Orthorhombic Hg3TeSe2 from first principles

This crystal was modelled from Hg3SSe2 (Cmc21) by replacing S by Te.

Method
Structure relaxed by r2SCAN in the program VASP. Also run on that structure: the hybrid r2SCAN0 (VASP). Relaxed separately: PBEsol (VASP).

Computing times, on virtual CPUs of a shared Intel Xeon server
Method | k-points | One run
r2SCAN (VASP) | 4×4×4 | 2.7 min on 6 CPUs
PBEsol (VASP) | 4×4×4 | 4.9 min on 1 CPU
mBJ (VASP) | 4×4×4 | 4.6 min on 2 CPUs
r2SCAN0 (VASP) | 2×2×2 | 2.9 min on 12 CPUs
HSE06 (VASP) | 2×2×2 | 4.3 min on 16 CPUs
One run is the wall time to compute the 12-atom cell from scratch, at fixed geometry with those k-points, plus any analysis of its bands, orbitals and charges, which differs between methods. Semilocal runs correct the energies, forces and stresses of HSE06 (VASP) for a coarse k-mesh, and a single run's time leaves them out.

Spin-orbit coupling is left out of the properties listed below, though the crystal holds Hg and Te. r2SCAN0 is a global hybrid on r2SCAN. r2SCAN0 typically makes a semiconductor's gap 0.7 eV too wide.

Structure
The crystal is orthorhombic (Cmc21). Its primitive cell in POSCAR format:
Hg3TeSe2
1.0
6.6996 -3.8624 0
6.6996 3.8624 0
0 0 7.3241
Te Se Hg
2 4 6
Direct
0.1709 0.8291 0.6384
0.8291 0.1709 0.1384
0.5052 0.8336 0.1349
0.4948 0.1664 0.6349
0.1664 0.4948 0.1349
0.8336 0.5052 0.6349
0.1804 0.8196 0.0268
0.8196 0.1804 0.5268
0.5114 0.8333 0.5026
0.4886 0.1667 0.0026
0.1667 0.4886 0.5026
0.8333 0.5114 0.0026

Properties
Property | Method and value
Band gap (eV) | r2SCAN gives 0.00, r2SCAN0 gives 0.50, PBEsol gives 0.00
Formation energy (eV/atom) | r2SCAN gives −0.216, PBEsol gives −0.172
Volume per atom (Å³) | r2SCAN gives 31.59, PBEsol gives 30.81
Bulk modulus (GPa) | r2SCAN gives 46, PBEsol gives 48
Shear modulus (GPa) | r2SCAN gives 13, PBEsol gives 14
Debye temperature from elasticity (K) | r2SCAN gives 138, PBEsol gives 140

It has no band gap in r2SCAN. Local-orbital BLYP in the program SIESTA disagrees on the volume per atom, giving 35.71 Å³.

Stability
At 0 K, PBEsol finds no imaginary vibration at the zone centre.